Relaxed structures: Bi5SbS4Te5

Biaxial strain was applied to Bi5SbS4Te5 in the (0001) plane. Positive strain is tensile. Indices refer to the conventional cell of the ordered crystal (P3m1). The atoms and the rest of the lattice relaxed, so that the only stress is the imposed one.

Bi5SbS4Te5 (P3m1), relaxed in HSE06+D3 (VASP):
{"group": "P3m1", "cell": {"a": 4.192, "c": 30.023}, "sites": [["Bi", "1a", 0, 0, 0.923], ["Bi", "1b", "1/3", "2/3", 0.4081], ["Bi", "1b", "1/3", "2/3", 0.6102], ["Bi", "1c", "2/3", "1/3", 0.0643], ["Bi", "1c", "2/3", "1/3", 0.2664], ["S", "1b", "1/3", "2/3", 0.2227], ["S", "1c", "2/3", "1/3", 0.4512], ["S", "1c", "2/3", "1/3", 0.6679], ["S", "1c", "2/3", "1/3", 0.8797], ["Sb", "1a", 0, 0, 0.7229], ["Te", "1a", 0, 0, 0.1237], ["Te", "1a", 0, 0, 0.3367], ["Te", "1a", 0, 0, 0.5507], ["Te", "1b", "1/3", "2/3", 0.7794], ["Te", "1b", "1/3", "2/3", 0.9931]]}

Bi5SbS4Te5 (P3m1), relaxed in rev-vdW-DF2 (VASP):
{"group": "P3m1", "cell": {"a": 4.235, "c": 29.252}, "sites": [["Bi", "1a", 0, 0, 0.9207], ["Bi", "1b", "1/3", "2/3", 0.4104], ["Bi", "1b", "1/3", "2/3", 0.6084], ["Bi", "1c", "2/3", "1/3", 0.0666], ["Bi", "1c", "2/3", "1/3", 0.2644], ["S", "1b", "1/3", "2/3", 0.2181], ["S", "1c", "2/3", "1/3", 0.4562], ["S", "1c", "2/3", "1/3", 0.6676], ["S", "1c", "2/3", "1/3", 0.8747], ["Sb", "1a", 0, 0, 0.7247], ["Te", "1a", 0, 0, 0.1287], ["Te", "1a", 0, 0, 0.3368], ["Te", "1a", 0, 0, 0.5462], ["Te", "1b", "1/3", "2/3", 0.7839], ["Te", "1b", "1/3", "2/3", 0.9927]]}

Bi5SbS4Te5 (P3m1), -1% biaxial strain in the (0001) plane, relaxed in HSE06+D3 (VASP):
{"group": "P3m1", "cell": {"a": 4.15, "c": 30.343}, "sites": [["Bi", "1a", 0, 0, 0.9233], ["Bi", "1b", "1/3", "2/3", 0.4078], ["Bi", "1b", "1/3", "2/3", 0.6102], ["Bi", "1c", "2/3", "1/3", 0.0642], ["Bi", "1c", "2/3", "1/3", 0.2666], ["S", "1b", "1/3", "2/3", 0.2225], ["S", "1c", "2/3", "1/3", 0.4513], ["S", "1c", "2/3", "1/3", 0.668], ["S", "1c", "2/3", "1/3", 0.8796], ["Sb", "1a", 0, 0, 0.723], ["Te", "1a", 0, 0, 0.1236], ["Te", "1a", 0, 0, 0.3367], ["Te", "1a", 0, 0, 0.5507], ["Te", "1b", "1/3", "2/3", 0.7794], ["Te", "1b", "1/3", "2/3", 0.9932]]}

Bi5SbS4Te5 (P3m1), -1% biaxial strain in the (0001) plane, relaxed in rev-vdW-DF2 (VASP):
{"group": "P3m1", "cell": {"a": 4.193, "c": 29.587}, "sites": [["Bi", "1a", 0, 0, 0.921], ["Bi", "1b", "1/3", "2/3", 0.4101], ["Bi", "1b", "1/3", "2/3", 0.6083], ["Bi", "1c", "2/3", "1/3", 0.0665], ["Bi", "1c", "2/3", "1/3", 0.2646], ["S", "1b", "1/3", "2/3", 0.2181], ["S", "1c", "2/3", "1/3", 0.4562], ["S", "1c", "2/3", "1/3", 0.6676], ["S", "1c", "2/3", "1/3", 0.8748], ["Sb", "1a", 0, 0, 0.7246], ["Te", "1a", 0, 0, 0.1285], ["Te", "1a", 0, 0, 0.3368], ["Te", "1a", 0, 0, 0.5462], ["Te", "1b", "1/3", "2/3", 0.7838], ["Te", "1b", "1/3", "2/3", 0.9929]]}

Bi5SbS4Te5 (P3m1), -1% biaxial strain in the (0001) plane, relaxed in r2SCAN+D3(BJ) (VASP):
{"group": "P3m1", "cell": {"a": 4.169, "c": 30.005}, "sites": [["Bi", "1a", 0, 0, 0.9223], ["Bi", "1b", "1/3", "2/3", 0.4088], ["Bi", "1b", "1/3", "2/3", 0.6094], ["Bi", "1c", "2/3", "1/3", 0.0651], ["Bi", "1c", "2/3", "1/3", 0.2658], ["S", "1b", "1/3", "2/3", 0.2208], ["S", "1c", "2/3", "1/3", 0.4533], ["S", "1c", "2/3", "1/3", 0.6678], ["S", "1c", "2/3", "1/3", 0.8776], ["Sb", "1a", 0, 0, 0.7237], ["Te", "1a", 0, 0, 0.1255], ["Te", "1a", 0, 0, 0.3368], ["Te", "1a", 0, 0, 0.5489], ["Te", "1b", "1/3", "2/3", 0.7812], ["Te", "1b", "1/3", "2/3", 0.9929]]}

Bi5SbS4Te5 (P3m1), +1% biaxial strain in the (0001) plane, relaxed in HSE06+D3 (VASP):
{"group": "P3m1", "cell": {"a": 4.234, "c": 29.717}, "sites": [["Bi", "1a", 0, 0, 0.9229], ["Bi", "1b", "1/3", "2/3", 0.4082], ["Bi", "1b", "1/3", "2/3", 0.6103], ["Bi", "1c", "2/3", "1/3", 0.0645], ["Bi", "1c", "2/3", "1/3", 0.266], ["S", "1b", "1/3", "2/3", 0.2227], ["S", "1c", "2/3", "1/3", 0.4508], ["S", "1c", "2/3", "1/3", 0.6679], ["S", "1c", "2/3", "1/3", 0.88], ["Sb", "1a", 0, 0, 0.723], ["Te", "1a", 0, 0, 0.1238], ["Te", "1a", 0, 0, 0.3366], ["Te", "1a", 0, 0, 0.5508], ["Te", "1b", "1/3", "2/3", 0.7794], ["Te", "1b", "1/3", "2/3", 0.9931]]}

Bi5SbS4Te5 (P3m1), +1% biaxial strain in the (0001) plane, relaxed in rev-vdW-DF2 (VASP):
{"group": "P3m1", "cell": {"a": 4.277, "c": 28.9}, "sites": [["Bi", "1a", 0, 0, 0.9203], ["Bi", "1b", "1/3", "2/3", 0.4106], ["Bi", "1b", "1/3", "2/3", 0.6083], ["Bi", "1c", "2/3", "1/3", 0.0669], ["Bi", "1c", "2/3", "1/3", 0.264], ["S", "1b", "1/3", "2/3", 0.2181], ["S", "1c", "2/3", "1/3", 0.4561], ["S", "1c", "2/3", "1/3", 0.6676], ["S", "1c", "2/3", "1/3", 0.8747], ["Sb", "1a", 0, 0, 0.7248], ["Te", "1a", 0, 0, 0.129], ["Te", "1a", 0, 0, 0.3367], ["Te", "1a", 0, 0, 0.5461], ["Te", "1b", "1/3", "2/3", 0.7841], ["Te", "1b", "1/3", "2/3", 0.9926]]}

Bi5SbS4Te5 (P3m1), +1% biaxial strain in the (0001) plane, relaxed in r2SCAN+D3(BJ) (VASP):
{"group": "P3m1", "cell": {"a": 4.253, "c": 29.334}, "sites": [["Bi", "1a", 0, 0, 0.9216], ["Bi", "1b", "1/3", "2/3", 0.4094], ["Bi", "1b", "1/3", "2/3", 0.6095], ["Bi", "1c", "2/3", "1/3", 0.0654], ["Bi", "1c", "2/3", "1/3", 0.2652], ["S", "1b", "1/3", "2/3", 0.221], ["S", "1c", "2/3", "1/3", 0.4531], ["S", "1c", "2/3", "1/3", 0.6678], ["S", "1c", "2/3", "1/3", 0.8777], ["Sb", "1a", 0, 0, 0.7238], ["Te", "1a", 0, 0, 0.1259], ["Te", "1a", 0, 0, 0.3367], ["Te", "1a", 0, 0, 0.5488], ["Te", "1b", "1/3", "2/3", 0.7815], ["Te", "1b", "1/3", "2/3", 0.9928]]}

Bi5SbS4Te5 (P3m1), +2% biaxial strain in the (0001) plane, relaxed in HSE06+D3 (VASP):
{"group": "P3m1", "cell": {"a": 4.276, "c": 29.383}, "sites": [["Bi", "1a", 0, 0, 0.9225], ["Bi", "1b", "1/3", "2/3", 0.4084], ["Bi", "1b", "1/3", "2/3", 0.6103], ["Bi", "1c", "2/3", "1/3", 0.0646], ["Bi", "1c", "2/3", "1/3", 0.2657], ["S", "1b", "1/3", "2/3", 0.2228], ["S", "1c", "2/3", "1/3", 0.4507], ["S", "1c", "2/3", "1/3", 0.668], ["S", "1c", "2/3", "1/3", 0.88], ["Sb", "1a", 0, 0, 0.723], ["Te", "1a", 0, 0, 0.1239], ["Te", "1a", 0, 0, 0.3365], ["Te", "1a", 0, 0, 0.5508], ["Te", "1b", "1/3", "2/3", 0.7795], ["Te", "1b", "1/3", "2/3", 0.993]]}

Bi5SbS4Te5 (P3m1), +2% biaxial strain in the (0001) plane, relaxed in rev-vdW-DF2 (VASP):
{"group": "P3m1", "cell": {"a": 4.32, "c": 28.55}, "sites": [["Bi", "1a", 0, 0, 0.92], ["Bi", "1b", "1/3", "2/3", 0.411], ["Bi", "1b", "1/3", "2/3", 0.6082], ["Bi", "1c", "2/3", "1/3", 0.0671], ["Bi", "1c", "2/3", "1/3", 0.2638], ["S", "1b", "1/3", "2/3", 0.2182], ["S", "1c", "2/3", "1/3", 0.4561], ["S", "1c", "2/3", "1/3", 0.6675], ["S", "1c", "2/3", "1/3", 0.8746], ["Sb", "1a", 0, 0, 0.7248], ["Te", "1a", 0, 0, 0.1293], ["Te", "1a", 0, 0, 0.3368], ["Te", "1a", 0, 0, 0.5459], ["Te", "1b", "1/3", "2/3", 0.7842], ["Te", "1b", "1/3", "2/3", 0.9925]]}

Bi5SbS4Te5 (P3m1), +2% biaxial strain in the (0001) plane, relaxed in r2SCAN+D3(BJ) (VASP):
{"group": "P3m1", "cell": {"a": 4.295, "c": 28.985}, "sites": [["Bi", "1a", 0, 0, 0.9212], ["Bi", "1b", "1/3", "2/3", 0.4097], ["Bi", "1b", "1/3", "2/3", 0.6094], ["Bi", "1c", "2/3", "1/3", 0.0656], ["Bi", "1c", "2/3", "1/3", 0.265], ["S", "1b", "1/3", "2/3", 0.2211], ["S", "1c", "2/3", "1/3", 0.453], ["S", "1c", "2/3", "1/3", 0.6677], ["S", "1c", "2/3", "1/3", 0.8776], ["Sb", "1a", 0, 0, 0.7238], ["Te", "1a", 0, 0, 0.1262], ["Te", "1a", 0, 0, 0.3367], ["Te", "1a", 0, 0, 0.5487], ["Te", "1b", "1/3", "2/3", 0.7816], ["Te", "1b", "1/3", "2/3", 0.9927]]}

Bi5SbS4Te5 (P3m1), +2% biaxial strain in the (0001) plane, other dimensions held, relaxed in HSE06+D3 (VASP):
{"group": "P3m1", "cell": {"a": 4.276, "c": 30.033}, "sites": [["Bi", "1a", 0, 0, 0.9234], ["Bi", "1b", "1/3", "2/3", 0.4071], ["Bi", "1b", "1/3", "2/3", 0.6119], ["Bi", "1c", "2/3", "1/3", 0.0629], ["Bi", "1c", "2/3", "1/3", 0.2667], ["S", "1b", "1/3", "2/3", 0.2247], ["S", "1c", "2/3", "1/3", 0.4486], ["S", "1c", "2/3", "1/3", 0.6686], ["S", "1c", "2/3", "1/3", 0.8818], ["Sb", "1a", 0, 0, 0.7226], ["Te", "1a", 0, 0, 0.1211], ["Te", "1a", 0, 0, 0.3364], ["Te", "1a", 0, 0, 0.5535], ["Te", "1b", "1/3", "2/3", 0.778], ["Te", "1b", "1/3", "2/3", 0.9927]]}

Bi5SbS4Te5 (P3m1), +2% biaxial strain in the (0001) plane, other dimensions held, relaxed in rev-vdW-DF2 (VASP):
{"group": "P3m1", "cell": {"a": 4.32, "c": 29.25}, "sites": [["Bi", "1a", 0, 0, 0.9211], ["Bi", "1b", "1/3", "2/3", 0.4097], ["Bi", "1b", "1/3", "2/3", 0.6093], ["Bi", "1c", "2/3", "1/3", 0.0658], ["Bi", "1c", "2/3", "1/3", 0.2647], ["S", "1b", "1/3", "2/3", 0.22], ["S", "1c", "2/3", "1/3", 0.454], ["S", "1c", "2/3", "1/3", 0.6677], ["S", "1c", "2/3", "1/3", 0.8767], ["Sb", "1a", 0, 0, 0.7242], ["Te", "1a", 0, 0, 0.1268], ["Te", "1a", 0, 0, 0.3366], ["Te", "1a", 0, 0, 0.5481], ["Te", "1b", "1/3", "2/3", 0.7825], ["Te", "1b", "1/3", "2/3", 0.9927]]}

Bi5SbS4Te5 (P3m1), +2% biaxial strain in the (0001) plane, other dimensions held, relaxed in r2SCAN+D3(BJ) (VASP):
{"group": "P3m1", "cell": {"a": 4.295, "c": 29.671}, "sites": [["Bi", "1a", 0, 0, 0.9224], ["Bi", "1b", "1/3", "2/3", 0.4084], ["Bi", "1b", "1/3", "2/3", 0.6105], ["Bi", "1c", "2/3", "1/3", 0.0644], ["Bi", "1c", "2/3", "1/3", 0.2658], ["S", "1b", "1/3", "2/3", 0.2228], ["S", "1c", "2/3", "1/3", 0.4509], ["S", "1c", "2/3", "1/3", 0.668], ["S", "1c", "2/3", "1/3", 0.8797], ["Sb", "1a", 0, 0, 0.7232], ["Te", "1a", 0, 0, 0.1238], ["Te", "1a", 0, 0, 0.3366], ["Te", "1a", 0, 0, 0.5509], ["Te", "1b", "1/3", "2/3", 0.7799], ["Te", "1b", "1/3", "2/3", 0.9928]]}
